Relaxed structures: Mg2ZnCdO4

In Mg2ZnCdO4, every O atom was replaced by S, Se or Te. Each began in the structure of Mg2ZnCdO4, and the atoms and the lattice relaxed within its symmetry.

Mg2ZnCdO4 (I-4), relaxed in r2SCAN (our DFT code):
{"group": "I-4", "cell": {"a": 4.694, "c": 9.291}, "sites": [["Cd", "2b", 0, 0, 0.5], ["Mg", "2a", 0, 0, 0], ["Mg", "2c", 0, 0.5, 0.25], ["O", "8g", 0.228, 0.7694, 0.1335], ["Zn", "2d", 0, 0.5, 0.75]]}

Mg2ZnCdO4 (I-4), relaxed in SCAN+rVV10 (VASP):
{"group": "I-4", "cell": {"a": 4.684, "c": 9.246}, "sites": [["Cd", "2b", 0, 0, 0.5], ["Mg", "2a", 0, 0, 0], ["Mg", "2c", 0, 0.5, 0.25], ["O", "8g", 0.2264, 0.77, 0.1339], ["Zn", "2d", 0, 0.5, 0.75]]}

Mg2ZnCdO4 (I-4), relaxed in vdW-DF-C09 (SIESTA):
{"group": "I-4", "cell": {"a": 4.714, "c": 9.375}, "sites": [["Cd", "2b", 0, 0, 0.5], ["Mg", "2a", 0, 0, 0], ["Mg", "2c", 0, 0.5, 0.25], ["O", "8g", 0.2294, 0.7691, 0.1334], ["Zn", "2d", 0, 0.5, 0.75]]}

Mg2ZnCdS4 (I-4), relaxed in PBEsol (our DFT code):
{"group": "I-4", "cell": {"a": 5.614, "c": 11.255}, "sites": [["Cd", "2b", 0, 0, 0.5], ["Mg", "2a", 0, 0, 0], ["Mg", "2c", 0, 0.5, 0.25], ["S", "8g", 0.235, 0.2527, 0.8686], ["Zn", "2d", 0, 0.5, 0.75]]}

Mg2ZnCdS4 (I-4), relaxed in SCAN+rVV10 (VASP):
{"group": "I-4", "cell": {"a": 5.608, "c": 11.261}, "sites": [["Cd", "2b", 0, 0, 0.5], ["Mg", "2a", 0, 0, 0], ["Mg", "2c", 0, 0.5, 0.25], ["S", "8g", 0.2343, 0.2497, 0.8683], ["Zn", "2d", 0, 0.5, 0.75]]}

Mg2ZnCdSe4 (I-4), relaxed in PBEsol (our DFT code):
{"group": "I-4", "cell": {"a": 5.893, "c": 11.801}, "sites": [["Cd", "2b", 0, 0, 0.5], ["Mg", "2a", 0, 0, 0], ["Mg", "2c", 0, 0.5, 0.25], ["Se", "8g", 0.2361, 0.2541, 0.8691], ["Zn", "2d", 0, 0.5, 0.75]]}

Mg2ZnCdSe4 (I-4), relaxed in SCAN+rVV10 (VASP):
{"group": "I-4", "cell": {"a": 5.884, "c": 11.813}, "sites": [["Cd", "2b", 0, 0, 0.5], ["Mg", "2a", 0, 0, 0], ["Mg", "2c", 0, 0.5, 0.25], ["Se", "8g", 0.2355, 0.2512, 0.8689], ["Zn", "2d", 0, 0.5, 0.75]]}

Mg2ZnCdSe4 (I-4), relaxed in vdW-DF-C09 (SIESTA):
{"group": "I-4", "cell": {"a": 5.946, "c": 11.937}, "sites": [["Cd", "2b", 0, 0, 0.5], ["Mg", "2a", 0, 0, 0], ["Mg", "2c", 0, 0.5, 0.25], ["Se", "8g", 0.2373, 0.2516, 0.8696], ["Zn", "2d", 0, 0.5, 0.75]]}

Mg2ZnCdTe4 (I-4), relaxed in SCAN+rVV10 (VASP):
{"group": "I-4", "cell": {"a": 6.367, "c": 12.707}, "sites": [["Cd", "2b", 0, 0, 0.5], ["Mg", "2a", 0, 0, 0], ["Mg", "2c", 0, 0.5, 0.25], ["Te", "8g", 0.2374, 0.2568, 0.8697], ["Zn", "2d", 0, 0.5, 0.75]]}
